Relaxed structures: RhO2

In RhO2, every Rh atom was replaced by Ru or Ir. Each began in the structure of RhO2, and the atoms and the lattice relaxed within its symmetry.

RuO2 (P42/mnm), held on the lattice of RhO2, relaxed in PBEsol (our DFT code):
{"group": "P4_2/mnm", "cell": {"a": 4.466, "c": 3.079}, "sites": [["O", "4f", 0.1943, 0.8057, 0.5], ["Ru", "2a", 0, 0, 0]]}

RuO2 (P42/mnm), held on the lattice of RhO2, relaxed in r2SCAN (our DFT code):
{"group": "P4_2/mnm", "cell": {"a": 4.486, "c": 3.087}, "sites": [["O", "4f", 0.1952, 0.8048, 0.5], ["Ru", "2a", 0, 0, 0]]}

RuO2 (P42/mnm), held on the lattice of RhO2, relaxed in PBE (CP2K):
{"group": "P4_2/mnm", "cell": {"a": 4.545, "c": 3.123}, "sites": [["O", "4f", 0.1943, 0.8057, 0.5], ["Ru", "2a", 0, 0, 0]]}
